Tetragonal Rh3Ir5 from first principles

Rh3Ir5 was modelled from Rh3Pt5 (I-4m2) by replacing Pt by Ir.

How was it computed?
r2SCAN: meta-GGA DFT (VASP), gave the structure
PET-OMAD-S: machine-learned potential, relaxed for itself
BEEF-vdW: plane-wave DFT (VASP), relaxed for itself

Computing times, on virtual CPUs of a shared AMD EPYC server
Method | k-points | One run
r2SCAN (VASP) | 10×10×10 | not given
r2SCAN (GPAW) | 10×10×10 | 25 min on 8 CPUs
BEEF-vdW (VASP) | 10×10×10 | not given
PET-OMAD-S | n/a | under 1 s on 1 CPU
One run is the wall time to compute the 8-atom cell from scratch, at fixed geometry with those k-points, plus any analysis of its bands, orbitals and charges, which differs between methods.

BEEF-vdW is a GGA with nonlocal correlation for dispersion forces, fitted with surface chemistry in mind. The density of states is a broadened average over interpolated bands, and can be 20% or more from the value at the Fermi level itself.

Where are the atoms?
{"space_group": "I-4m2 (No. 119)", "abc_angstrom": [3.833, 3.833, 15.335], "angles": [90, 90, 90], "sites": [["Rh", "2a", 0, 0, 0], ["Rh", "4f", 0, 0.5, 0.1262], ["Ir", "2b", 0, 0, 0.5], ["Ir", "4e", 0, 0, 0.2491], ["Ir", "4f", 0.5, 0, 0.1242]]}

What does the calculation predict?
Method | Formation energy (eV/atom) | Volume per atom (Å³) | Bulk modulus (GPa) | Density of states at E_F (states/eV per atom)
r2SCAN | −0.016 | 14.08 | n/a | 1.02
PET-OMAD-S | −0.015 | 13.83 | 351 | n/a
BEEF-vdW | −0.010 | 14.48 | n/a | 1.15

It has no band gap in r2SCAN, and the states at the Fermi level are mainly Ir d and Rh d.

What is known of its stability?
At 0 K, PET-OMAD-S finds no imaginary vibration in a supercell of 32 atoms.